Relaxed structures: WCo3Ni4

In WCo3Ni4, every Co atom was replaced by Fe, Cu or Ir. Each began in the structure of WCo3Ni4, and the atoms and the lattice relaxed within its symmetry.

WIr3Ni4 (I4/mmm), held on the lattice of WCo3Ni4, relaxed in PBEsol (VASP):
{"group": "I4/mmm", "cell": {"a": 3.486, "c": 14.384}, "sites": [["Ir", "2b", 0, 0, 0.5], ["Ir", "4e", 0, 0, 0.2534], ["Ni", "8g", 0, 0.5, 0.1248], ["W", "2a", 0, 0, 0]]}
